Monoclinic Cu2MgSnS2Se2 from first principles

This crystal was modelled from Cu2HgSnS2Se2 (C2) by replacing Hg by Mg.

Structure relaxed by r2SCAN in the program VASP. Also run on that structure: the hybrid HSE06 (VASP). Relaxed separately: PBEsol (VASP).

Computing times, on virtual CPUs of a shared AMD EPYC server
Method | k-points | One run
r2SCAN (VASP) | 5×5×5 | not given
r2SCAN (GPAW) | 5×5×5 | 9.1 min on 4 CPUs
PBEsol (VASP) | 5×5×5 | not given
TPSS (VASP) | 5×5×5 | not given
HSE06 (VASP) | 3×3×3 | not given
M06-HF (VASP) | 3×3×3 | not given
One run is the wall time to compute the 8-atom cell from scratch, at fixed geometry with those k-points, plus any analysis of its bands, orbitals and charges, which differs between methods.

The formation energy's elemental references include the S8 molecule.

The crystal is monoclinic (C2). Its primitive cell in fractional coordinates:
a, b, c = 6.835, 6.835, 5.663 Å; α, β, γ = 114.24°, 114.24°, 48.81°
S 0.8822 0.3852 0.385
S 0.6148 0.1178 0.615
Cu 0.248 0.2529 0.2798
Cu 0.7471 0.752 0.7202
Se 0.3861 0.8926 0.8892
Se 0.1074 0.6139 0.1108
Sn 0.9898 0.0102 0.5
Mg 0.5117 0.4883 0

Property | r2SCAN | HSE06 | PBEsol
Band gap (eV) | 0.44 | 1.24 | 0.10
Formation energy (eV/atom) | −0.679 | n/a | −0.560
Volume per atom (Å³) | 22.22 | n/a | 21.87
Harmonic-mean electron mass (m_e) | 0.112 | n/a | n/a
Harmonic-mean hole mass (m_e) | 0.31 | n/a | n/a

In r2SCAN the gap is direct; the valence edge is mainly Cu d. M06-HF typically makes a semiconductor's gap 4.5 eV too wide. The hybrid M06-HF in the program VASP disagrees on the band gap, giving 6.56 eV. GAM in the program VASP disagrees on the volume per atom, giving 23.90 Å³.

At 0 K, the machine-learned potential PET-OMAD-S finds no imaginary vibration in a supercell of 64 atoms.